Relaxed structures: TaNbTi2Si4

In TaNbTi2Si4 at 2.5 GPa, every Ti atom was replaced by V, Ni, Ge or Zr. Each began in the structure of TaNbTi2Si4, and the atoms and the lattice relaxed at 2.5 GPa within its symmetry.

TaNbTi2Si4 (Pmmm), at 2.5 GPa, relaxed in PBEsol (GPAW):
{"group": "Pmmm", "cell": {"a": 3.528, "b": 4.451, "c": 7.483}, "sites": [["Nb", "1b", 0.5, 0, 0], ["Si", "2q", 0, 0, 0.2569], ["Si", "2t", 0.5, 0.5, 0.2569], ["Ta", "1e", 0, 0.5, 0], ["Ti", "1d", 0.5, 0, 0.5], ["Ti", "1g", 0, 0.5, 0.5]]}

TaNbTi2Si4 (Pmmm), at 2.5 GPa, relaxed in LAK (VASP):
{"group": "Pmmm", "cell": {"a": 3.583, "b": 4.533, "c": 7.505}, "sites": [["Nb", "1b", 0.5, 0, 0], ["Si", "2q", 0, 0, 0.2567], ["Si", "2t", 0.5, 0.5, 0.2562], ["Ta", "1e", 0, 0.5, 0], ["Ti", "1d", 0.5, 0, 0.5], ["Ti", "1g", 0, 0.5, 0.5]]}

TaNbV2Si4 (Pmmm), at 2.5 GPa, relaxed in PBEsol (GPAW):
{"group": "Pmmm", "cell": {"a": 3.38, "b": 4.423, "c": 7.47}, "sites": [["Nb", "1b", 0.5, 0, 0], ["Si", "2q", 0, 0, 0.2644], ["Si", "2t", 0.5, 0.5, 0.2646], ["Ta", "1e", 0, 0.5, 0], ["V", "1d", 0.5, 0, 0.5], ["V", "1g", 0, 0.5, 0.5]]}

TaNbNi2Si4 (Pmmm), at 2.5 GPa, relaxed in PBEsol (GPAW):
{"group": "Pmmm", "cell": {"a": 3.753, "b": 4.638, "c": 6.112}, "sites": [["Nb", "1b", 0.5, 0, 0], ["Ni", "1d", 0.5, 0, 0.5], ["Ni", "1g", 0, 0.5, 0.5], ["Si", "2q", 0, 0, 0.2907], ["Si", "2t", 0.5, 0.5, 0.2904], ["Ta", "1e", 0, 0.5, 0]]}

TaNbGe2Si4 (Pmmm), at 2.5 GPa, relaxed in PBEsol (GPAW):
{"group": "Pmmm", "cell": {"a": 3.543, "b": 4.505, "c": 7.829}, "sites": [["Ge", "1d", 0.5, 0, 0.5], ["Ge", "1g", 0, 0.5, 0.5], ["Nb", "1b", 0.5, 0, 0], ["Si", "2q", 0, 0, 0.2416], ["Si", "2t", 0.5, 0.5, 0.2419], ["Ta", "1e", 0, 0.5, 0]]}

TaNbZr2Si4 (Pmmm), at 2.5 GPa, relaxed in PBEsol (GPAW):
{"group": "Pmmm", "cell": {"a": 3.683, "b": 4.622, "c": 7.587}, "sites": [["Nb", "1b", 0.5, 0, 0], ["Si", "2q", 0, 0, 0.2409], ["Si", "2t", 0.5, 0.5, 0.2407], ["Ta", "1e", 0, 0.5, 0], ["Zr", "1d", 0.5, 0, 0.5], ["Zr", "1g", 0, 0.5, 0.5]]}

TaNbZr2Si4 (Pmmm), at 2.5 GPa, relaxed in LAK (VASP):
{"group": "Pmmm", "cell": {"a": 3.742, "b": 4.748, "c": 7.613}, "sites": [["Nb", "1b", 0.5, 0, 0], ["Si", "2q", 0, 0, 0.2407], ["Si", "2t", 0.5, 0.5, 0.2399], ["Ta", "1e", 0, 0.5, 0], ["Zr", "1d", 0.5, 0, 0.5], ["Zr", "1g", 0, 0.5, 0.5]]}
